Relaxed structures: ScZr4Cu

In ScZr4Cu, every Zr atom was replaced by Ti, Nb or Hf. Each began in the structure of ScZr4Cu, and the atoms and the lattice relaxed within its symmetry.

ScZr4Cu (P4/mmm), relaxed in rVV10 (VASP):
{"group": "P4/mmm", "cell": {"a": 3.224, "c": 12.524}, "sites": [["Cu", "1d", 0.5, 0.5, 0.5], ["Sc", "1a", 0, 0, 0], ["Zr", "2g", 0, 0, 0.3611], ["Zr", "2h", 0.5, 0.5, 0.1848]]}

ScZr4Cu (P4/mmm), relaxed in r2SCAN+SOC (our DFT code):
{"group": "P4/mmm", "cell": {"a": 3.206, "c": 12.544}, "sites": [["Cu", "1d", 0.5, 0.5, 0.5], ["Sc", "1a", 0, 0, 0], ["Zr", "2g", 0, 0, 0.3634], ["Zr", "2h", 0.5, 0.5, 0.1885]]}

ScZr4Cu (P4/mmm), relaxed in MS0 (VASP):
{"group": "P4/mmm", "cell": {"a": 3.2, "c": 12.554}, "sites": [["Cu", "1d", 0.5, 0.5, 0.5], ["Sc", "1a", 0, 0, 0], ["Zr", "2g", 0, 0, 0.3647], ["Zr", "2h", 0.5, 0.5, 0.1899]]}

ScTi4Cu (P4/mmm), relaxed in PBEsol (our DFT code):
{"group": "P4/mmm", "cell": {"a": 2.872, "c": 12.249}, "sites": [["Cu", "1d", 0.5, 0.5, 0.5], ["Sc", "1a", 0, 0, 0], ["Ti", "2g", 0, 0, 0.3587], ["Ti", "2h", 0.5, 0.5, 0.2029]]}

ScTi4Cu (P4/mmm), relaxed in rVV10 (VASP):
{"group": "P4/mmm", "cell": {"a": 2.911, "c": 12.42}, "sites": [["Cu", "1d", 0.5, 0.5, 0.5], ["Sc", "1a", 0, 0, 0], ["Ti", "2g", 0, 0, 0.357], ["Ti", "2h", 0.5, 0.5, 0.2014]]}

ScTi4Cu (P4/mmm), relaxed in r2SCAN+SOC (our DFT code):
{"group": "P4/mmm", "cell": {"a": 2.896, "c": 12.492}, "sites": [["Cu", "1d", 0.5, 0.5, 0.5], ["Sc", "1a", 0, 0, 0], ["Ti", "2g", 0, 0, 0.3605], ["Ti", "2h", 0.5, 0.5, 0.2066]]}

ScTi4Cu (P4/mmm), relaxed in MS0 (VASP):
{"group": "P4/mmm", "cell": {"a": 2.919, "c": 12.352}, "sites": [["Cu", "1d", 0.5, 0.5, 0.5], ["Sc", "1a", 0, 0, 0], ["Ti", "2g", 0, 0, 0.3612], ["Ti", "2h", 0.5, 0.5, 0.2065]]}

ScNb4Cu (P4/mmm), unstable to distortion according to a learned potential, relaxed in PBEsol (our DFT code):
{"group": "P4/mmm", "cell": {"a": 2.749, "c": 13.662}, "sites": [["Cu", "1d", 0.5, 0.5, 0.5], ["Nb", "2g", 0, 0, 0.358], ["Nb", "2h", 0.5, 0.5, 0.1839], ["Sc", "1a", 0, 0, 0]]}

ScNb4Cu (P4/mmm), unstable to distortion according to a learned potential, relaxed in rVV10 (VASP):
{"group": "P4/mmm", "cell": {"a": 2.811, "c": 13.813}, "sites": [["Cu", "1d", 0.5, 0.5, 0.5], ["Nb", "2g", 0, 0, 0.3569], ["Nb", "2h", 0.5, 0.5, 0.1835], ["Sc", "1a", 0, 0, 0]]}

ScNb4Cu (P4/mmm), unstable to distortion according to a learned potential, relaxed in r2SCAN+SOC (our DFT code):
{"group": "P4/mmm", "cell": {"a": 2.777, "c": 13.794}, "sites": [["Cu", "1d", 0.5, 0.5, 0.5], ["Nb", "2g", 0, 0, 0.3587], ["Nb", "2h", 0.5, 0.5, 0.1854], ["Sc", "1a", 0, 0, 0]]}

ScNb4Cu (P4/mmm), unstable to distortion according to a learned potential, relaxed in MS0 (VASP):
{"group": "P4/mmm", "cell": {"a": 2.774, "c": 13.714}, "sites": [["Cu", "1d", 0.5, 0.5, 0.5], ["Nb", "2g", 0, 0, 0.3598], ["Nb", "2h", 0.5, 0.5, 0.1864], ["Sc", "1a", 0, 0, 0]]}

ScHf4Cu (P4/mmm), relaxed in PBEsol (our DFT code):
{"group": "P4/mmm", "cell": {"a": 3.13, "c": 12.294}, "sites": [["Cu", "1d", 0.5, 0.5, 0.5], ["Hf", "2g", 0, 0, 0.3607], ["Hf", "2h", 0.5, 0.5, 0.19], ["Sc", "1a", 0, 0, 0]]}

ScHf4Cu (P4/mmm), relaxed in rVV10 (VASP):
{"group": "P4/mmm", "cell": {"a": 3.186, "c": 12.483}, "sites": [["Cu", "1d", 0.5, 0.5, 0.5], ["Hf", "2g", 0, 0, 0.3599], ["Hf", "2h", 0.5, 0.5, 0.1887], ["Sc", "1a", 0, 0, 0]]}

ScHf4Cu (P4/mmm), relaxed in r2SCAN+SOC (our DFT code):
{"group": "P4/mmm", "cell": {"a": 3.125, "c": 12.884}, "sites": [["Cu", "1d", 0.5, 0.5, 0.5], ["Hf", "2g", 0, 0, 0.3641], ["Hf", "2h", 0.5, 0.5, 0.1993], ["Sc", "1a", 0, 0, 0]]}

ScHf4Cu (P4/mmm), relaxed in MS0 (VASP):
{"group": "P4/mmm", "cell": {"a": 3.121, "c": 12.64}, "sites": [["Cu", "1d", 0.5, 0.5, 0.5], ["Hf", "2g", 0, 0, 0.3639], ["Hf", "2h", 0.5, 0.5, 0.1989], ["Sc", "1a", 0, 0, 0]]}

ScNb4Cu (P4/mmm), held on the lattice of ScZr4Cu, relaxed in r2SCAN (our DFT code):
{"group": "P4/mmm", "cell": {"a": 3.206, "c": 12.548}, "sites": [["Cu", "1d", 0.5, 0.5, 0.5], ["Nb", "2g", 0, 0, 0.3698], ["Nb", "2h", 0.5, 0.5, 0.202], ["Sc", "1a", 0, 0, 0]]}

ScNb4Cu (P4/mmm), held on the lattice of ScZr4Cu, relaxed in PBEsol (our DFT code):
{"group": "P4/mmm", "cell": {"a": 3.158, "c": 12.375}, "sites": [["Cu", "1d", 0.5, 0.5, 0.5], ["Nb", "2g", 0, 0, 0.3657], ["Nb", "2h", 0.5, 0.5, 0.1973], ["Sc", "1a", 0, 0, 0]]}

ScNb4Cu (P4/mmm), held on the lattice of ScZr4Cu, relaxed in rVV10 (VASP):
{"group": "P4/mmm", "cell": {"a": 3.224, "c": 12.524}, "sites": [["Cu", "1d", 0.5, 0.5, 0.5], ["Nb", "2g", 0, 0, 0.3641], ["Nb", "2h", 0.5, 0.5, 0.1954], ["Sc", "1a", 0, 0, 0]]}

ScNb4Cu (P4/mmm), held on the lattice of ScZr4Cu, relaxed in r2SCAN+SOC (our DFT code):
{"group": "P4/mmm", "cell": {"a": 3.206, "c": 12.544}, "sites": [["Cu", "1d", 0.5, 0.5, 0.5], ["Nb", "2g", 0, 0, 0.3698], ["Nb", "2h", 0.5, 0.5, 0.2021], ["Sc", "1a", 0, 0, 0]]}

ScNb4Cu (P4/mmm), held on the lattice of ScZr4Cu, relaxed in MS0 (VASP):
{"group": "P4/mmm", "cell": {"a": 3.199, "c": 12.559}, "sites": [["Cu", "1d", 0.5, 0.5, 0.5], ["Nb", "2g", 0, 0, 0.3722], ["Nb", "2h", 0.5, 0.5, 0.2051], ["Sc", "1a", 0, 0, 0]]}
